Trigonal LaMgZn2Al2 from first principles

LaMgZn2Al2 was derived from BaMgZn2Al2 (P-3m1) by replacing Ba by La.

Method
We optimised the atoms and lattice with plane-wave r2SCAN in our DFT code, keeping the symmetry. For comparison we relaxed it with PBEsol (our DFT code).

Computing times, on virtual CPUs of a shared AMD EPYC server
Method | k-points | One run
r2SCAN (our DFT code) | 9×9×5 | 27 s on 1 CPU
PBEsol (our DFT code) | 9×9×5 | 24 s on 1 CPU
MS2 (GPAW) | 9×9×5 | not given
HSE06 (our DFT code) | 7×7×4 | 36 s on 2 CPUs
One run is the wall time to compute the 6-atom cell from scratch, at fixed geometry with those k-points, plus any analysis of its bands, orbitals and charges, which differs between methods.

The plasma energy is the unscreened one, from the bands' slopes on the Fermi surface, which was sampled on a fine grid of its own, and not on the k-mesh. It is not the plasmon's energy, which is shifted by transitions between bands. Among metals that have been measured, Drude fits to optical data mostly come within 10% of such values for simple and noble metals. They are up to about 40% lower for transition metals and their compounds, and lower still for strongly correlated ones. The mean over directions is a root mean square. The resistivity is only the part that phonons cause in a perfect, ordered crystal, by the Boltzmann equation with harmonic phonons and no thermal expansion. In tests, half of 74 compounds measured 1.1 to 2 times r2SCAN's value, or 1.2 to 2.1 times PBEsol's, in part from their defects. A quarter measured more, carbides often several times as much, and a few about a third less than was computed. The mean over directions is the inverse of the mean conductivity, and is near a polycrystal's value.

Structure
data_LaMgZn2Al2
_symmetry_space_group_name_H-M 'P-3m1'
_symmetry_Int_Tables_number 164
_cell_length_a 4.417
_cell_length_b 4.417
_cell_length_c 7.247
_cell_angle_alpha 90
_cell_angle_beta 90
_cell_angle_gamma 120
loop_
_atom_site_label
_atom_site_fract_x
_atom_site_fract_y
_atom_site_fract_z
Mg1 0 0 0.5
Al1 0.6667 0.3333 0.2885
Zn1 0.3333 0.6667 0.2928
La1 0 0 0

Properties
Method | Formation energy (eV/atom) | Volume per atom (Å³) | Resistivity from phonons at 300 K (mean over directions), in μΩ cm | Drude plasma energy (mean over directions), in eV
r2SCAN | −0.350 | 20.41 | 31.1 | 4.26
PBEsol | −0.309 | 19.93 | 34.5 | 4.24

It has no band gap in r2SCAN. It has none in HSE06 either. GAM in the program VASP disagrees on the formation energy, giving −0.049 eV/atom.

Stability
At 0 K, r2SCAN finds no imaginary vibration in a supercell of 192 atoms.